Relaxed structures: TaRuSb

In TaRuSb, one Ru atom in 8 was replaced by Mn or Ir. All runs used one cell of 24 atoms, in which the atoms and the lattice relaxed.

Mn substituting for Ru in TaRuSb (F-43m), 1 in 8, spin-polarized, relaxed in r2SCAN:
{"group": "F-43m", "cell": {"a": 12.275}, "sites": [["Mn", "4d", 0.25, 0.25, 0.75], ["Ru", "4c", 0.25, 0.25, 0.25], ["Ru", "24f", 0, 0, 0.2493], ["Sb", "16e", 0.1252, 0.1252, 0.3748], ["Sb", "16e", 0.1284, 0.1284, 0.8716], ["Ta", "16e", 0.1243, 0.1243, 0.1243], ["Ta", "16e", 0.1258, 0.1258, 0.6258]]}

Mn substituting for Ru in TaRuSb (F-43m), 1 in 8, spin-polarized, relaxed in PBE:
{"group": "F-43m", "cell": {"a": 12.334}, "sites": [["Mn", "4d", 0.25, 0.25, 0.75], ["Ru", "4c", 0.25, 0.25, 0.25], ["Ru", "24f", 0, 0, 0.2488], ["Sb", "16e", 0.1248, 0.1248, 0.3752], ["Sb", "16e", 0.1285, 0.1285, 0.8715], ["Ta", "16e", 0.1242, 0.1242, 0.1242], ["Ta", "16e", 0.1269, 0.1269, 0.6269]]}

Ir substituting for Ru in TaRuSb (F-43m), 1 in 8, relaxed in r2SCAN:
{"group": "F-43m", "cell": {"a": 12.32}, "sites": [["Ir", "4d", 0.25, 0.25, 0.75], ["Ru", "4c", 0.25, 0.25, 0.25], ["Ru", "24f", 0, 0, 0.2507], ["Sb", "16e", 0.1234, 0.1234, 0.8766], ["Sb", "16e", 0.1252, 0.1252, 0.3748], ["Ta", "16e", 0.1245, 0.1245, 0.6245], ["Ta", "16e", 0.1256, 0.1256, 0.1256]]}

Ir substituting for Ru in TaRuSb (F-43m), 1 in 8, relaxed in PBE:
{"group": "F-43m", "cell": {"a": 12.39}, "sites": [["Ir", "4d", 0.25, 0.25, 0.75], ["Ru", "4c", 0.25, 0.25, 0.25], ["Ru", "24f", 0, 0, 0.2507], ["Sb", "16e", 0.1234, 0.1234, 0.8766], ["Sb", "16e", 0.1252, 0.1252, 0.3748], ["Ta", "16e", 0.1246, 0.1246, 0.6246], ["Ta", "16e", 0.1256, 0.1256, 0.1256]]}
